Relaxed structures: V5S4

The amount of Ru in V5S4 was varied, by putting it in place of one V atom (7-fold site) in cells of 27, 18 and 9 atoms. In each cell the atoms and the lattice relaxed.

V5S4 (I4/m), relaxed in r2SCAN+D3(BJ) (our DFT code):
{"group": "I4/m", "cell": {"a": 8.869, "c": 3.144}, "sites": [["S", "8h", 0.0633, 0.7272, 0], ["V", "2a", 0, 0, 0], ["V", "8h", 0.1206, 0.1999, 0.5]]}

V5S4 (I4/m), relaxed in optB88-vdW (SIESTA):
{"group": "I4/m", "cell": {"a": 8.996, "c": 3.195}, "sites": [["S", "8h", 0.063, 0.7265, 0], ["V", "2a", 0, 0, 0], ["V", "8h", 0.1202, 0.199, 0.5]]}

Ru substituting for V (7-fold site) in V5S4 (I4/m), 6.67% Ru, relaxed in r2SCAN (our DFT code):
27
Lattice="-4.4433 -4.474 4.7932 4.4433 4.474 4.7932 -4.442 4.4726 -4.7932" pbc="T T T"
S -3.88 2.072 -1.551
V -4.427 4.479 -1.552
S -2.023 5.054 -1.598
S -6.466 0.58 0
S -0.562 2.407 -0.004
V -2.646 3.415 0.022
V -5.489 2.697 0.098
V -7.151 -1.065 1.598
V -1.754 1.018 1.598
V 1.069 1.775 1.598
S -3.836 2.014 1.598
S -2.062 5.02 1.598
Ru -1.023 7.112 1.598
V -5.489 2.697 3.097
V -3.383 -2.674 3.205
S -2.421 -0.554 3.234
S -0.562 2.407 3.2
V -2.646 3.415 3.173
V 2.646 5.538 3.181
S -3.88 2.072 4.746
V -4.427 4.479 4.748
V -1.797 1.064 4.808
V 1.06 1.8 4.784
S 2.023 3.92 4.754
S -2.465 -0.56 6.391
V -0.015 -0.002 6.391
S -0.581 2.433 6.391

Ru substituting for V (7-fold site) in V5S4 (I4/m), 6.67% Ru, relaxed in PBEsol (our DFT code):
27
Lattice="-4.4099 -4.4379 4.71 4.4099 4.4379 4.71 -4.4119 4.4399 -4.71" pbc="T T T"
S -2.006 4.999 -1.571
S -3.858 2.047 -1.52
V -4.401 4.445 -1.537
S -6.416 0.561 0.001
S -0.541 2.402 -0.004
V -2.62 3.374 0.017
V -5.467 2.667 0.065
V -7.078 -1.071 1.57
V -1.758 1.029 1.57
V 1.07 1.775 1.57
S -3.838 1.995 1.57
S -2.04 4.96 1.57
Ru -1.037 7.039 1.57
V -3.343 -2.641 3.145
S -0.541 2.402 3.144
V -5.467 2.667 3.075
V -2.62 3.374 3.123
V 2.616 5.51 3.126
S -2.418 -0.528 3.175
V -1.794 1.073 4.724
V 1.067 1.797 4.705
S -3.858 2.047 4.66
S 1.992 3.91 4.675
V -4.401 4.445 4.677
S -2.442 -0.542 6.28
V -0.011 -0.004 6.28
S -0.555 2.422 6.28

Ru substituting for V (7-fold site) in V5S4 (I4/m), 6.67% Ru, relaxed in r2SCAN+D3(BJ) (our DFT code):
27
Lattice="-4.4125 -4.4447 4.7563 4.4125 4.4447 4.7563 -4.4122 4.4443 -4.7563" pbc="T T T"
S -1.998 5.013 -1.586
S -3.861 2.048 -1.537
V -4.398 4.451 -1.543
S -6.411 0.568 0
S -0.55 2.403 -0.004
V -2.624 3.388 0.019
V -5.458 2.676 0.093
V -7.095 -1.062 1.585
V -1.748 1.017 1.585
V 1.065 1.768 1.585
S -3.821 1.993 1.585
S -2.037 4.976 1.585
Ru -1.022 7.057 1.585
V -5.458 2.676 3.078
V -3.354 -2.652 3.179
S -2.418 -0.54 3.208
S -0.55 2.403 3.175
V -2.624 3.388 3.152
V 2.624 5.508 3.156
V 1.059 1.793 4.748
S -3.861 2.048 4.708
S 1.995 3.904 4.719
V -4.398 4.451 4.714
V -1.789 1.063 4.771
S -2.458 -0.547 6.342
V -0.014 -0.002 6.342
S -0.567 2.428 6.342

Ru substituting for V (7-fold site) in V5S4 (I4/m), 6.67% Ru, relaxed in HSE06 (our DFT code):
27
Lattice="-4.4181 -4.4501 4.7248 4.4181 4.4501 4.7248 -4.407 4.439 -4.7248" pbc="T T T"
S -1.984 5.01 -1.579
S -3.873 2.037 -1.525
V -4.386 4.453 -1.529
S -6.402 0.56 0.004
S -0.549 2.408 -0.001
V -2.614 3.386 0.017
V -5.454 2.664 0.121
V -7.106 -1.078 1.575
V -1.752 1.023 1.575
V 1.07 1.773 1.575
S -3.815 1.986 1.575
S -2.038 4.98 1.575
Ru -1.011 7.052 1.575
V -5.454 2.664 3.029
V -2.614 3.386 3.132
V 2.632 5.514 3.142
V -3.35 -2.651 3.171
S -2.417 -0.55 3.182
S -0.549 2.408 3.151
V -1.786 1.063 4.733
V 1.068 1.799 4.704
S -3.873 2.037 4.674
S 2.001 3.9 4.693
V -4.386 4.453 4.679
S -2.469 -0.551 6.3
V -0.015 -0.003 6.3
S -0.573 2.426 6.3

Ru substituting for V (7-fold site) in V5S4 (I4/m), 10% Ru, relaxed in r2SCAN (our DFT code):
18
Lattice="0.0057 -0.0021 -6.3704 4.4399 4.4905 1.5901 4.4437 -4.4914 -1.598" pbc="T T T"
V 5.51 -2.681 -6.379
S 6.425 -0.536 -6.402
S 3.876 -2.069 -4.778
V 1.766 -1.068 -4.758
V 7.115 1.022 -4.777
S 5.07 2.06 -4.827
V 5.509 -2.689 -3.183
S 6.445 -0.546 -3.159
S 2.386 0.538 -3.191
Ru 3.426 2.643 -3.249
V 4.459 -4.467 -1.619
S 3.89 -2.069 -1.595
V 1.805 -1.06 -1.612
V 7.069 1.063 -1.601
S 5.001 2.067 -1.559
V 4.442 4.489 -1.577
S 2.418 0.585 0.003
V 3.387 2.69 0.044

Ru substituting for V (7-fold site) in V5S4 (I4/m), 10% Ru, relaxed in PBEsol (our DFT code):
18
Lattice="0.0054 -0.0039 -6.2699 4.4112 4.4524 1.5665 4.4121 -4.4505 -1.5739" pbc="T T T"
V 5.481 -2.646 -6.286
S 6.36 -0.513 -6.301
S 5.027 2.016 -4.761
S 3.872 -2.046 -4.701
V 1.768 -1.081 -4.697
V 7.06 1.037 -4.708
Ru 3.378 2.603 -3.228
V 5.492 -2.648 -3.127
S 6.416 -0.531 -3.106
S 2.364 0.512 -3.144
V 4.424 -4.422 -1.588
S 3.879 -2.028 -1.573
V 1.8 -1.066 -1.565
V 7.017 1.077 -1.564
V 4.411 4.442 -1.557
S 4.945 2.054 -1.534
S 2.411 0.566 0.008
V 3.35 2.658 0.072

Ru substituting for V (7-fold site) in V5S4 (I4/m), 10% Ru, relaxed in r2SCAN+D3(BJ) (our DFT code):
18
Lattice="0.004 -0.0014 -6.3228 4.4081 4.463 1.5789 4.4135 -4.4663 -1.5845" pbc="T T T"
S 6.374 -0.525 -6.353
V 5.477 -2.663 -6.32
S 5.018 2.04 -4.789
V 4.415 -4.465 -4.729
S 3.856 -2.041 -4.744
V 1.76 -1.066 -4.726
V 7.058 1.021 -4.731
V 5.475 -2.671 -3.166
S 2.384 0.523 -3.165
Ru 3.396 2.621 -3.203
S 6.376 -0.536 -3.136
V 4.428 -4.443 -1.603
S 3.871 -2.053 -1.581
V 1.796 -1.058 -1.597
V 7.016 1.058 -1.6
S 4.967 2.043 -1.543
S 2.409 0.574 0.001
V 3.357 2.672 0.028

Ru substituting for V (7-fold site) in V5S4 (I4/m), 10% Ru, relaxed in HSE06 (our DFT code):
18
Lattice="-0.0023 0.0014 -6.2819 4.4138 4.4615 1.5711 4.4112 -4.46 -1.5678" pbc="T T T"
S 6.399 -0.524 -6.303
V 5.479 -2.653 -6.248
V 4.416 -4.438 -4.689
S 3.841 -2.021 -4.718
V 1.753 -1.062 -4.699
V 7.053 1.032 -4.681
S 4.983 2.046 -4.742
V 5.469 -2.663 -3.164
S 6.347 -0.528 -3.116
S 2.388 0.527 -3.137
Ru 3.413 2.613 -3.104
S 3.872 -2.059 -1.561
V 1.79 -1.05 -1.592
V 7.014 1.061 -1.607
S 4.993 2.025 -1.512
V 0.023 0.023 -0.024
S 2.406 0.573 -0.005
V 3.354 2.666 -0.036

Ru substituting for V (7-fold site) in V5S4 (I4/m), 20% Ru, relaxed in r2SCAN (our DFT code):
9
Lattice="0 0 -3.2719 -4.3824 -4.4954 -1.6359 -4.3674 4.4802 -1.6359" pbc="T T T"
S -4.925 -2.099 -4.908
V -7.01 -1.064 -4.908
V -3.321 -2.693 -3.272
S -2.449 -0.523 -3.272
S -6.384 0.546 -3.272
Ru -5.33 2.662 -3.272
V -4.371 -4.471 -1.636
V -1.791 1.004 -1.636
S -3.801 2.083 -1.636

Ru substituting for V (7-fold site) in V5S4 (I4/m), 20% Ru, relaxed in PBEsol (our DFT code):
9
Lattice="0 0 -3.2279 -4.3421 -4.4467 -1.6139 -4.3373 4.4414 -1.6139" pbc="T T T"
S -4.857 -2.061 -4.842
V -6.939 -1.067 -4.842
V -3.273 -2.65 -3.228
S -2.433 -0.497 -3.228
S -6.331 0.525 -3.228
Ru -5.314 2.625 -3.228
V -4.336 -4.426 -1.614
V -1.787 1.021 -1.614
S -3.79 2.062 -1.614

Ru substituting for V (7-fold site) in V5S4 (I4/m), 20% Ru, relaxed in r2SCAN+D3(BJ) (our DFT code):
9
Lattice="0 0 -3.2494 -4.3494 -4.4661 -1.6247 -4.3388 4.4551 -1.6247" pbc="T T T"
S -4.879 -2.074 -4.874
V -6.954 -1.06 -4.874
V -3.291 -2.671 -3.249
S -2.446 -0.51 -3.249
S -6.327 0.534 -3.249
Ru -5.303 2.642 -3.249
V -4.338 -4.441 -1.625
V -1.782 1.005 -1.625
S -3.783 2.064 -1.625

Ru substituting for V (7-fold site) in V5S4 (I4/m), 20% Ru, relaxed in HSE06 (our DFT code):
9
Lattice="0 0 -3.2218 -4.3823 -4.4664 -1.6109 -4.3524 4.4368 -1.6109" pbc="T T T"
S -4.921 -2.068 -4.833
V -7.003 -1.078 -4.833
V -3.323 -2.667 -3.222
S -2.446 -0.523 -3.222
S -6.369 0.519 -3.222
Ru -5.311 2.611 -3.222
V -4.355 -4.421 -1.611
V -1.786 1.008 -1.611
S -3.808 2.033 -1.611

Ru substituting for V (7-fold site) in V5S4 (I4/m), 20% Ru, relaxed in optB88-vdW (SIESTA):
9
Lattice="0 0 -3.3062 -4.4128 -4.5306 -1.6531 -4.4046 4.5221 -1.6531" pbc="T T T"
S -4.946 -2.101 -4.959
V -7.064 -1.073 -4.959
V -3.342 -2.717 -3.306
S -2.494 -0.51 -3.306
S -6.418 0.537 -3.306
Ru -5.387 2.705 -3.306
V -4.402 -4.509 -1.653
V -1.797 1.012 -1.653
S -3.832 2.092 -1.653
